Trigonal LuScCS from first principles

This crystal was built from YScCS (R3m) by replacing Y by Lu.

Method
Structure relaxed by r2SCAN in our DFT code. Relaxed separately: PBEsol (our DFT code).

Computing times, on virtual CPUs of a shared AMD EPYC server
Method | k-points | One run
r2SCAN (our DFT code) | 13×13×13 | 83 s on 1 CPU
r2SCAN (VASP) | 13×13×13 | not given
PBEsol (our DFT code) | 13×13×13 | 54 s on 1 CPU
r2SCAN+SOC (our DFT code) | 13×13×13 | 97 s on 2 CPUs
MS-PBEl (VASP) | 13×13×13 | not given
HSE06 (our DFT code) | 12×12×12 | 57 s on 8 CPUs
HSE12s (our DFT code) | 12×12×12 | 59 s on 8 CPUs
One run is the wall time to compute the 4-atom cell from scratch, at fixed geometry with those k-points, plus any analysis of its bands, orbitals and charges, which differs between methods.

The formation energy's elemental references include diamond-cubic C and the S8 molecule. The plasma energy is the unscreened one, from the bands' slopes on the Fermi surface, which was sampled on a fine grid of its own, and not on the k-mesh. It is not the plasmon's energy, which is shifted by transitions between bands. Among metals that have been measured, Drude fits to optical data mostly come within 10% of such values for simple and noble metals. They are up to about 40% lower for transition metals and their compounds, and lower still for strongly correlated ones. The mean over directions is a root mean square. The product ρλ of resistivity and mean free path follows from the Fermi surface alone, which was sampled on a fine grid of its own, and not on the k-mesh. It assumes one mean free path λ for all electrons, and gives neither ρ nor λ by itself. The smaller it is, the less resistivity a thin film's or wire's surfaces add. As a guide to real films it is rough: among metals that have been measured, fits to resistivity against thickness match it for some, and are larger for most, at times tenfold. The mean over directions is a harmonic one.

Structure
{"space_group": "R3m (No. 160, hexagonal axes)", "abc_angstrom": [3.529, 3.529, 18.118], "angles": [90, 90, 120], "sites": [["C", "3a", 0, 0, 0.7382], ["S", "3a", 0, 0, 0.2332], ["Sc", "3a", 0, 0, 0.4724], ["Lu", "3a", 0, 0, 0.0003]]}

Properties
Formation energy (eV/atom): r2SCAN gives −1.597, PBEsol gives −1.395
Volume per atom (Å³): r2SCAN gives 16.28, PBEsol gives 15.74
Drude plasma energy (mean over directions), in eV: PBEsol gives 1.79
Resistivity times mean free path, ρλ (mean over directions), in 10⁻¹⁶ Ω m²: PBEsol gives 83.4

It has no band gap in r2SCAN, and the states at the Fermi level are mainly Sc d, C p and Lu d.

Stability
At 0 K, PBEsol finds no imaginary vibration in a supercell of 256 atoms.